Magnetic moments of TmGdMnB2 (Pnma)

The starting structure is that of Tm2ReC2 (Pnma), with the Tm on one of its sites replaced by Gd, C replaced by B, and Re replaced by Mn.

Method
VASP relaxed the atoms and the lattice in PBE+U, with PBE PAW potentials (B, Mn_pv, Gd, Tm_3), a 520 eV cutoff, Gaussian smearing of 0.1 eV, U = 6 eV on Gd f and 4×5×3 k-points along the computed cell's own vectors. The spins are collinear and spin–orbit coupling is left out, so no moment has an orbital part. An atom's moment is the part within a sphere round it, so the atoms' moments needn't add up to the cell's. In a test, such moments on V to Ni lay typically 0.2 to 0.4 μB from measured ordered moments. In a test, a search of spin orders like the one below ended with antiparallel spins for three in four known antiferromagnets, and with parallel ones for seven in eight ferromagnets.

Computing times, on virtual CPUs of a shared Intel Xeon server
Method | k-points | Work | Runs | Total CPU time
PBE+U (VASP) | 4×5×3 | 1 cell of 20 atoms, relaxed | 8 | 26 h
A total includes any relaxation, mostly from another method's geometry, and further runs for band edges, spin states, other properties or references, whose cells and meshes can differ.

The 4f electrons of Tm are frozen in the core, as in Tm³⁺, so no computed moment includes theirs. By Hund's rules the free ion has 7 μB, from spin and orbit together, and a crystal's field can lower that. The PBE+U formation energy is against the pure elements, each relaxed by the same method, and has no fitted corrections. In a test on known compounds, such values lay typically 0.05 eV per atom from measured enthalpies, and over 0.18 in one case of ten. It doesn't show whether the crystal is stable against other compounds.

Structure
The crystal is orthorhombic, Pnma (No. 62), with a = 6.473 Å, b = 5.173 Å, c = 10.340 Å. These and the sites are of the conventional cell, and the computed one has 20 atoms.

Element | Site | Position | Spin moment in PBE+U, without the 4f electrons of Tm (μB)
B | 4c | 0.0283, 1/4, 0.2543 | 0.08
B | 4c | 0.2096, 1/4, 0.9674 | 0.06
Mn | 4c | 0.2677, 1/4, 0.1458 | −1.03
Gd | 4c | 0.2855, 1/4, 0.4535 | 6.94
Tm | 4c | 0.0177, 3/4, 0.2659 | 0.08

Results
Property | Method and value
Net spin moment of the 20-atom cell, without the 4f electrons of Tm | PBE+U gives 25.92 μB
Formation energy | PBE+U gives −0.059 eV/atom
Volume | PBE+U gives 17.31 Å³ per atom

In PBE+U the state given has antiparallel spins that don't cancel, and no gap or one of under 0.1 eV. Its spins started with sizes of 4 μB on Mn and 7 μB on Gd. The crystal was first relaxed from a start with the spin of Gd opposed to those of the 3d metals, and two other patterns of signs were then tried at that geometry. The first state is the one given. The nearest other had parallel spins, with a net moment of 30.90 μB for this cell, and lay 16 meV per atom of Gd or Mn above it. An order that wasn't tried may lie lower. The relaxation kept the symmetry of the atoms and their starting spins. Any distortions of under 0.02 Å were then averaged out.